Relaxed structures: ZrMo2

In ZrMo2, one Zr atom in 8 was replaced by Ti or Y. All runs used one cell of 24 atoms, in which the atoms and the lattice relaxed.

Ti substituting for Zr in ZrMo2 (Fd-3m), 1 in 8, relaxed in r2SCAN (VASP):
{"group": "P-43m", "cell": {"a": 7.574}, "sites": [["Mo", "4e", 0.1256, 0.1256, 0.8744], ["Mo", "12i", 0.1267, 0.3761, 0.6239], ["Ti", "1b", 0.5, 0.5, 0.5], ["Zr", "3d", 0, 0, 0.5], ["Zr", "4e", 0.2513, 0.2513, 0.2513]]}

Y substituting for Zr in ZrMo2 (Fd-3m), 1 in 8, relaxed in r2SCAN (VASP):
{"group": "P-43m", "cell": {"a": 7.621}, "sites": [["Mo", "4e", 0.1242, 0.1242, 0.8758], ["Mo", "12i", 0.123, 0.3736, 0.6264], ["Y", "1b", 0.5, 0.5, 0.5], ["Zr", "3d", 0, 0, 0.5], ["Zr", "4e", 0.249, 0.249, 0.249]]}

Y substituting for Zr in ZrMo2 (Fd-3m), 1 in 8, relaxed in PBE (VASP):
{"group": "P-43m", "cell": {"a": 7.635}, "sites": [["Mo", "4e", 0.1243, 0.1243, 0.8757], ["Mo", "12i", 0.123, 0.3737, 0.6263], ["Y", "1b", 0.5, 0.5, 0.5], ["Zr", "3d", 0, 0, 0.5], ["Zr", "4e", 0.2489, 0.2489, 0.2489]]}
